Relaxed structures: CdSeO4

A uniaxial stress strained CdSeO4 along [100]. Positive strain is tensile. Indices refer to the conventional cell of the ordered crystal (Cmcm). The atoms and the rest of the lattice relaxed, so that the only stress is the imposed one.

CdSeO4 (Cmcm), +0.75% uniaxial strain along [100], relaxed in PBE:
{"group": "Cmcm", "cell": {"a": 5.736, "b": 8.661, "c": 7.342}, "sites": [["Cd", "4a", 0, 0, 0], ["O", "8f", 0, 0.2558, 0.0582], ["O", "8g", 0.2392, 0.4701, 0.25], ["Se", "4c", 0, 0.3554, 0.25]]}

CdSeO4 (Cmcm), +1.5% uniaxial strain along [100], relaxed in PBE:
{"group": "Cmcm", "cell": {"a": 5.779, "b": 8.639, "c": 7.317}, "sites": [["Cd", "4a", 0, 0, 0], ["O", "8f", 0, 0.2561, 0.0575], ["O", "8g", 0.238, 0.4706, 0.25], ["Se", "4c", 0, 0.3562, 0.25]]}

CdSeO4 (Cmcm), +2.25% uniaxial strain along [100], relaxed in PBE:
{"group": "Cmcm", "cell": {"a": 5.821, "b": 8.617, "c": 7.292}, "sites": [["Cd", "4a", 0, 0, 0], ["O", "8f", 0, 0.2563, 0.0569], ["O", "8g", 0.2368, 0.4711, 0.25], ["Se", "4c", 0, 0.3568, 0.25]]}

CdSeO4 (Cmcm), +2.25% uniaxial strain along [100], other dimensions held, relaxed in PBE:
{"group": "Cmcm", "cell": {"a": 5.821, "b": 8.684, "c": 7.369}, "sites": [["Cd", "4a", 0, 0, 0], ["O", "8f", 0, 0.2537, 0.0591], ["O", "8g", 0.2369, 0.4674, 0.25], ["Se", "4c", 0, 0.354, 0.25]]}
